Magnetic moments of GdPt2P2 (P4/nmm)

The starting structure is that of SmNi2As2 (P4/nmm), with Sm replaced by Gd, As replaced by P, and Ni replaced by Pt.

VASP relaxed the atoms and the lattice in PBE+U, with PBE PAW potentials (P, Gd, Pt), a 520 eV cutoff, Gaussian smearing of 0.1 eV, U = 6 eV on Gd f and 6×6×3 k-points along the computed cell's own vectors. The spins are collinear and spin–orbit coupling is left out, so no moment has an orbital part. An atom's moment is the part within a sphere round it, so the atoms' moments needn't add up to the cell's. In a test, a search of spin orders like the one below ended with antiparallel spins for three in four known antiferromagnets, and with parallel ones for seven in eight ferromagnets.

Computing times, on virtual CPUs of a shared Intel Xeon server
Method | k-points | Work | Runs | Total CPU time
PBE+U (VASP) | 6×6×3 | 1 cell of 10 atoms, relaxed | 6 | 7.7 h
A total includes any relaxation, mostly from another method's geometry, and further runs for band edges, spin states, other properties or references, whose cells and meshes can differ.

A machine-learned potential finds that the relaxed structure, once disturbed, distorts and gains about 16 meV per atom or more. The PBE+U formation energy is against the pure elements, each relaxed by the same method, and has no fitted corrections. In a test on known compounds, such values lay typically 0.05 eV per atom from measured enthalpies, and over 0.18 in one case of ten. It doesn't show whether the crystal is stable against other compounds.

Property | Method and value
Net spin moment of the 10-atom cell | PBE+U gives 14.17 μB
Formation energy | PBE+U gives −0.937 eV/atom
Volume | PBE+U gives 17.53 Å³ per atom

In PBE+U the state given has parallel spins, and no gap or one of under 0.1 eV. Its spins started with sizes of 7 μB on Gd. The crystal was first relaxed from a start with parallel spins, and two other patterns of signs were then tried at that geometry. The first state is the one given. The nearest other had antiparallel spins that cancel, and lay within 1 meV per atom of Gd of it, above or below. So small a difference leaves the true order open. The relaxation kept the symmetry of the atoms and their starting spins. Any distortions of under 0.02 Å were then averaged out.

The crystal is tetragonal (P4/nmm). Its 10-atom cell in JSON:
{"lattice_angstrom": [[4.3156, 0.0, 0.0], [0.0, 4.3156, 0.0], [0.0, 0.0, 9.4103]], "species": ["P", "P", "P", "P", "Gd", "Gd", "Pt", "Pt", "Pt", "Pt"], "fractional": [[0.0, 0.0, 0.5], [0.5, 0.5, 0.5], [0.0, 0.5, 0.8685], [0.5, 0.0, 0.1315], [0.0, 0.5, 0.2545], [0.5, 0.0, 0.7455], [0.0, 0.0, 0.0], [0.5, 0.5, 0.0], [0.0, 0.5, 0.6172], [0.5, 0.0, 0.3828]]}

Spin moments in μB, in the same order of atoms:
PBE+U: −0.02 −0.02 −0.02 −0.02 6.90 6.90 −0.02 −0.02 −0.02 −0.02